Relaxed structures: Ti2Rh9Cu

One point defect at a time was put into Ti2Rh9Cu: Rh vacancy (site 1 of 4); Rh vacancy (site 4 of 4). The perfect cell has 48 atoms. Its lattice was held, and the atoms relaxed.

A neutral Rh vacancy (site 1 of 4) in Ti2Rh9Cu (P4/mmm), 48-atom cell, relaxed in r2SCAN:
{"group": "I4/mmm", "cell": {"a": 7.604, "c": 22.803}, "sites": [["Cu", "8h", 0.2493, 0.2493, 0.5], ["Rh", "2a", 0, 0, 0], ["Rh", "4c", 0, 0.5, 0], ["Rh", "4e", 0, 0, 0.1666], ["Rh", "4e", 0, 0, 0.3345], ["Rh", "8g", 0, 0.5, 0.1649], ["Rh", "16n", 0, 0.2471, 0.4185], ["Rh", "16n", 0, 0.2489, 0.0822], ["Rh", "16n", 0, 0.2506, 0.2505], ["Ti", "16m", 0.2492, 0.2492, 0.1655]]}

A neutral Rh vacancy (site 1 of 4) in Ti2Rh9Cu (P4/mmm), 48-atom cell, relaxed in PBEsol:
{"group": "I4/mmm", "cell": {"a": 7.56, "c": 22.702}, "sites": [["Cu", "8h", 0.2492, 0.2492, 0.5], ["Rh", "2a", 0, 0, 0], ["Rh", "4c", 0, 0.5, 0], ["Rh", "4e", 0, 0, 0.1666], ["Rh", "4e", 0, 0, 0.3346], ["Rh", "8g", 0, 0.5, 0.165], ["Rh", "16n", 0, 0.2471, 0.4186], ["Rh", "16n", 0, 0.249, 0.0822], ["Rh", "16n", 0, 0.2506, 0.2505], ["Ti", "16m", 0.2493, 0.2493, 0.1656]]}

A neutral Rh vacancy (site 4 of 4) in Ti2Rh9Cu (P4/mmm), 48-atom cell, relaxed in r2SCAN:
{"group": "Imm2", "cell": {"a": 7.604, "b": 7.604, "c": 22.803}, "sites": [["Cu", "4c", 0.2456, 0, 0.2515], ["Cu", "4c", 0.2492, 0, 0.75], ["Rh", "2a", 0, 0, 0.0002], ["Rh", "2a", 0, 0, 0.1682], ["Rh", "2a", 0, 0, 0.4992], ["Rh", "2a", 0, 0, 0.6673], ["Rh", "2a", 0, 0, 0.8323], ["Rh", "2b", 0, 0.5, 0.17], ["Rh", "2b", 0, 0.5, 0.3333], ["Rh", "2b", 0, 0.5, 0.4988], ["Rh", "2b", 0, 0.5, 0.6675], ["Rh", "2b", 0, 0.5, 0.8321], ["Rh", "2b", 0, 0.5, 0.9991], ["Rh", "4d", 0, 0.2481, 0.2517], ["Rh", "4d", 0, 0.2491, 0.415], ["Rh", "4d", 0, 0.2505, 0.9163], ["Rh", "4d", 0, 0.2509, 0.5833], ["Rh", "4d", 0, 0.2522, 0.084], ["Rh", "4d", 0, 0.2523, 0.7493], ["Rh", "8e", 0.2475, 0.2495, 0.3319], ["Rh", "8e", 0.2496, 0.2506, 0.9998], ["Rh", "8e", 0.2499, 0.2505, 0.6674], ["Ti", "4c", 0.2469, 0, 0.916], ["Ti", "4c", 0.2488, 0, 0.4148], ["Ti", "4c", 0.2496, 0, 0.5847], ["Ti", "4c", 0.2496, 0, 0.0847]]}

A neutral Rh vacancy (site 4 of 4) in Ti2Rh9Cu (P4/mmm), 48-atom cell, relaxed in PBEsol:
{"group": "Imm2", "cell": {"a": 7.56, "b": 7.56, "c": 22.702}, "sites": [["Cu", "4c", 0.246, 0, 0.2515], ["Cu", "4c", 0.2494, 0, 0.7501], ["Rh", "2a", 0, 0, 0.0002], ["Rh", "2a", 0, 0, 0.1682], ["Rh", "2a", 0, 0, 0.4992], ["Rh", "2a", 0, 0, 0.6674], ["Rh", "2a", 0, 0, 0.8323], ["Rh", "2b", 0, 0.5, 0.17], ["Rh", "2b", 0, 0.5, 0.3332], ["Rh", "2b", 0, 0.5, 0.4989], ["Rh", "2b", 0, 0.5, 0.6676], ["Rh", "2b", 0, 0.5, 0.8322], ["Rh", "2b", 0, 0.5, 0.9991], ["Rh", "4d", 0, 0.2475, 0.2517], ["Rh", "4d", 0, 0.2496, 0.4151], ["Rh", "4d", 0, 0.2506, 0.9163], ["Rh", "4d", 0, 0.2507, 0.5834], ["Rh", "4d", 0, 0.2522, 0.084], ["Rh", "4d", 0, 0.2522, 0.7494], ["Rh", "8e", 0.2477, 0.2496, 0.3319], ["Rh", "8e", 0.2496, 0.2506, 0.9998], ["Rh", "8e", 0.25, 0.2496, 0.1675], ["Ti", "4c", 0.2471, 0, 0.916], ["Ti", "4c", 0.2481, 0, 0.4147], ["Ti", "4c", 0.2496, 0, 0.5846], ["Ti", "4c", 0.2497, 0, 0.0845]]}
